Relaxed structures: InAlN2

One point defect at a time was put into InAlN2: N vacancy; Al-on-In antisite; O interstitial. The perfect cell has 32 atoms. Its lattice was held, and the atoms relaxed.

InAlN2 (I-42d), relaxed in LDA (VASP):
{"group": "I-42d", "cell": {"a": 4.665, "c": 9.144}, "sites": [["Al", "4a", 0, 0, 0], ["In", "4b", 0, 0, 0.5], ["N", "8d", 0.2031, 0.25, 0.125]]}

A neutral N vacancy in InAlN2 (I-42d), 32-atom cell, relaxed in LDA (VASP):
{"group": "C2", "cell": {"a": 9.33, "b": 9.33, "c": 10.265, "beta": 117.03}, "sites": [["Al", "4c", 0.0606, 0.437, 0.8743], ["Al", "4c", 0.0627, 0.6859, 0.3752], ["Al", "4c", 0.0632, 0.9357, 0.8762], ["Al", "4c", 0.0705, 0.1949, 0.3626], ["In", "4c", 0.17, 0.9477, 0.6137], ["In", "4c", 0.1864, 0.6845, 0.1258], ["In", "4c", 0.1864, 0.4365, 0.6234], ["In", "4c", 0.191, 0.189, 0.1238], ["N", "2a", 0, 0.3347, 0], ["N", "2a", 0, 0.8339, 0], ["N", "2b", 0, 0.5852, 0.5], ["N", "4c", 0.0996, 0.8128, 0.7484], ["N", "4c", 0.1025, 0.3111, 0.75], ["N", "4c", 0.1028, 0.0604, 0.247], ["N", "4c", 0.1044, 0.5596, 0.2533], ["N", "4c", 0.2489, 0.5373, 0.9994], ["N", "4c", 0.25, 0.2877, 0.4997]]}

A neutral Al-on-In antisite in InAlN2 (I-42d), 32-atom cell, relaxed in LDA (VASP):
{"group": "I-4", "cell": {"a": 6.597, "c": 18.288}, "sites": [["Al", "2a", 0, 0, 0], ["Al", "4e", 0, 0, 0.2526], ["Al", "4f", 0, 0.5, 0.5005], ["Al", "8g", 0.2465, 0.2467, 0.877], ["In", "2b", 0, 0, 0.5], ["In", "2c", 0, 0.5, 0.25], ["In", "2d", 0, 0.5, 0.75], ["In", "8g", 0.245, 0.7542, 0.877], ["N", "8g", 0.0224, 0.2303, 0.3154], ["N", "8g", 0.0228, 0.7265, 0.5625], ["N", "8g", 0.0232, 0.7484, 0.0558], ["N", "8g", 0.0245, 0.2245, 0.8116]]}

A neutral O interstitial in InAlN2 (I-42d), 32-atom cell, relaxed in LDA (VASP):
33
Lattice="4.665 4.665 0 -4.665 4.665 0 4.665 0 9.1438" pbc="T T T"
Al 0.042 4.653 0.007
In -2.303 6.99 0.006
Al 4.569 4.661 0.146
In 2.404 6.935 0.106
N 0.969 1.173 1.15
N -0.886 3.501 1.16
N 0.939 5.817 1.193
N 3.621 3.505 1.265
In -2.255 4.713 2.249
Al 0.059 2.351 2.307
Al 0.008 7.014 2.308
In 2.296 4.688 2.39
N 1.235 7.996 3.347
N 3.559 6.071 3.424
N 1.177 3.275 3.502
N -1.127 6.054 3.462
In 4.779 4.688 4.51
Al 2.405 7.1 4.49
Al 2.39 2.35 4.595
In 0.054 4.7 4.632
N 1.476 5.969 5.58
N 3.418 3.512 5.667
N 6.111 5.851 5.741
N 3.314 8.196 5.717
Al 2.534 4.824 6.621
In 4.617 6.905 6.807
In 4.744 2.301 6.87
Al 7.042 4.673 6.885
O 1.041 4.262 7.254
N 3.526 0.96 8.038
N 5.876 3.715 8.009
N 3.492 5.549 8.023
N 5.513 8.019 8.378
